Relaxed structures: SnO2

In SnO2, a fraction x of the Sn atoms was replaced by Ge. Every composition used one cell of 12 atoms with 4 of these sites, and the atoms and the lattice relaxed.

SnO2 (Pa-3), relaxed in AM05 (VASP):
{"group": "Pa-3", "cell": {"a": 5.117}, "sites": [["O", "8c", 0.1613, 0.6613, 0.8387], ["Sn", "4a", 0, 0, 0]]}

SnO2 (Pa-3), relaxed in SOGGA (VASP):
{"group": "Pa-3", "cell": {"a": 5.108}, "sites": [["O", "8c", 0.1607, 0.6607, 0.8393], ["Sn", "4a", 0, 0, 0]]}

SnO2 (Pa-3), relaxed in SCAN (VASP):
{"group": "Pa-3", "cell": {"a": 5.096}, "sites": [["O", "8c", 0.1605, 0.6605, 0.8395], ["Sn", "4a", 0, 0, 0]]}

Sn3GeO8 (R-3), relaxed in HSE06 (our DFT code):
{"group": "R-3", "cell": {"a": 6.981, "c": 8.81}, "sites": [["Ge", "3a", 0, 0, 0], ["O", "6c", 0, 0, 0.3516], ["O", "18f", 0.0508, 0.7919, 0.1102], ["Sn", "9e", 0, 0.5, 0]]}

Sn3GeO8 (R-3), relaxed in SOGGA (VASP):
{"group": "R-3", "cell": {"a": 7.009, "c": 8.853}, "sites": [["Ge", "3a", 0, 0, 0], ["O", "6c", 0, 0, 0.3523], ["O", "18f", 0.0516, 0.7926, 0.11], ["Sn", "9e", 0, 0.5, 0]]}

Sn3GeO8 (R-3), relaxed in HISS (our DFT code):
{"group": "R-3", "cell": {"a": 6.934, "c": 8.742}, "sites": [["Ge", "3a", 0, 0, 0], ["O", "6c", 0, 0, 0.3515], ["O", "18f", 0.05, 0.7914, 0.1103], ["Sn", "9e", 0, 0.5, 0]]}

Sn3GeO8 (R-3), relaxed in LDA (CP2K):
{"group": "R-3", "cell": {"a": 6.942, "c": 8.765}, "sites": [["Ge", "3a", 0, 0, 0], ["O", "6c", 0, 0, 0.3528], ["O", "18f", 0.0495, 0.7911, 0.1103], ["Sn", "9e", 0, 0.5, 0]]}

SnGeO4 (P21/c), relaxed in HSE06 (our DFT code):
{"group": "P2_1/c", "cell": {"a": 4.878, "b": 4.883, "c": 4.901, "beta": 93.27}, "sites": [["Ge", "2a", 0, 0, 0], ["O", "4e", 0.1499, 0.6707, 0.1848], ["O", "4e", 0.3297, 0.1484, 0.1342], ["Sn", "2d", 0.5, 0, 0.5]]}

SnGeO4 (P21/c), relaxed in r2SCAN (our DFT code):
{"group": "P2_1/c", "cell": {"a": 4.892, "b": 4.896, "c": 4.916, "beta": 93.42}, "sites": [["Ge", "2a", 0, 0, 0], ["O", "4e", 0.1499, 0.6708, 0.1855], ["O", "4e", 0.3297, 0.1482, 0.1335], ["Sn", "2d", 0.5, 0, 0.5]]}

SnGeO4 (P21/c), relaxed in SOGGA (VASP):
{"group": "P2_1/c", "cell": {"a": 4.9, "b": 4.903, "c": 4.924, "beta": 93.42}, "sites": [["Ge", "2a", 0, 0, 0], ["O", "4e", 0.1506, 0.6716, 0.1862], ["O", "4e", 0.3299, 0.148, 0.1333], ["Sn", "2d", 0.5, 0, 0.5]]}

SnGeO4 (P21/c), relaxed in HISS (our DFT code):
{"group": "P2_1/c", "cell": {"a": 4.843, "b": 4.85, "c": 4.865, "beta": 93.14}, "sites": [["Ge", "2a", 0, 0, 0], ["O", "4e", 0.1492, 0.6697, 0.1836], ["O", "4e", 0.3299, 0.1482, 0.1343], ["Sn", "2d", 0.5, 0, 0.5]]}

SnGeO4 (P21/c), relaxed in LDA (CP2K):
{"group": "P2_1/c", "cell": {"a": 4.854, "b": 4.857, "c": 4.877, "beta": 93.23}, "sites": [["Ge", "2a", 0, 0, 0], ["O", "4e", 0.149, 0.6703, 0.1837], ["O", "4e", 0.3308, 0.147, 0.1337], ["Sn", "2d", 0.5, 0, 0.5]]}

SnGe3O8 (R-3), relaxed in HSE06 (our DFT code):
{"group": "R-3", "cell": {"a": 6.923, "c": 7.916}, "sites": [["Ge", "9e", 0, 0.5, 0], ["O", "6c", 0, 0, 0.3241], ["O", "18f", 0.0389, 0.7494, 0.1164], ["Sn", "3a", 0, 0, 0]]}

SnGe3O8 (R-3), relaxed in r2SCAN (our DFT code):
{"group": "R-3", "cell": {"a": 6.953, "c": 7.915}, "sites": [["Ge", "9e", 0, 0.5, 0], ["O", "6c", 0, 0, 0.3233], ["O", "18f", 0.0385, 0.7486, 0.1163], ["Sn", "3a", 0, 0, 0]]}

SnGe3O8 (R-3), relaxed in SOGGA (VASP):
{"group": "R-3", "cell": {"a": 6.964, "c": 7.929}, "sites": [["Ge", "9e", 0, 0.5, 0], ["O", "6c", 0, 0, 0.3224], ["O", "18f", 0.0385, 0.7486, 0.1164], ["Sn", "3a", 0, 0, 0]]}

SnGe3O8 (R-3), relaxed in HISS (our DFT code):
{"group": "R-3", "cell": {"a": 6.865, "c": 7.88}, "sites": [["Ge", "9e", 0, 0.5, 0], ["O", "6c", 0, 0, 0.3257], ["O", "18f", 0.0387, 0.7497, 0.1166], ["Sn", "3a", 0, 0, 0]]}

SnGe3O8 (R-3), relaxed in LDA (CP2K):
{"group": "R-3", "cell": {"a": 6.886, "c": 7.889}, "sites": [["Ge", "9e", 0, 0.5, 0], ["O", "6c", 0, 0, 0.3248], ["O", "18f", 0.0381, 0.749, 0.117], ["Sn", "3a", 0, 0, 0]]}

GeO2 (Pa-3), relaxed in HSE06 (our DFT code):
{"group": "Pa-3", "cell": {"a": 4.681}, "sites": [["Ge", "4a", 0, 0, 0], ["O", "8c", 0.1565, 0.6565, 0.8435]]}

GeO2 (Pa-3), relaxed in SOGGA (VASP):
{"group": "Pa-3", "cell": {"a": 4.701}, "sites": [["Ge", "4a", 0, 0, 0], ["O", "8c", 0.1565, 0.6565, 0.8435]]}

GeO2 (Pa-3), relaxed in HISS (our DFT code):
{"group": "Pa-3", "cell": {"a": 4.648}, "sites": [["Ge", "4a", 0, 0, 0], ["O", "8c", 0.1562, 0.6562, 0.8438]]}
